Orthorhombic Ir3Cd3AlAs from first principles

This crystal was modelled from Pt3Cd3AlAs (Pmm2; itself made from Ag3Sn by substitution) by replacing Pt by Ir.

We optimised the atoms and lattice with plane-wave PBEsol in VASP, keeping the symmetry. For comparison we relaxed it with the machine-learned potential SevenNet-0.

Computing times, on virtual CPUs of a shared server
Method | k-points | One run
PBEsol (VASP) | 10×4×8 | 2.9 min on 1 CPU
r2SCAN+rVV10 (VASP) | 10×4×8 | 7.6 min on 6 CPUs
SevenNet-0 | n/a | under 1 s on 1 CPU
One run is the wall time to compute the 8-atom cell from scratch, at fixed geometry with those k-points, plus any analysis of its bands, orbitals and charges, which differs between methods.

The cell's proportions changed by 32% as it relaxed. A machine-learned potential finds that this structure, once disturbed, distorts and gains at least 29 meV per atom. The density of states is a broadened average over interpolated bands, and can be 20% or more from the value at the Fermi level itself.

data_Ir3Cd3AlAs
_symmetry_space_group_name_H-M 'Pmm2'
_symmetry_Int_Tables_number 25
_cell_length_a 4.046
_cell_length_b 7.209
_cell_length_c 4.751
_cell_angle_alpha 90
_cell_angle_beta 90
_cell_angle_gamma 90
loop_
_atom_site_label
_atom_site_fract_x
_atom_site_fract_y
_atom_site_fract_z
Al1 0 0 0.2924
As1 0.5 0.5 0.9035
Cd1 0 0.5 0.3122
Cd2 0 0.2453 0.7559
Ir1 0.5 0 0.6542
Ir2 0.5 0.1945 0.163

At 0 K, SevenNet-0 finds almost no stiffness against one strain. In PBEsol it is unstable against its elements.

Formation energy (eV/atom): PBEsol gives 0.025, SevenNet-0 gives −0.099
Volume per atom (Å³): PBEsol gives 17.32, SevenNet-0 gives 18.52
Density of states at E_F (states/eV per atom): PBEsol gives 0.52

It has no band gap in PBEsol, and the states at the Fermi level are mainly Ir d.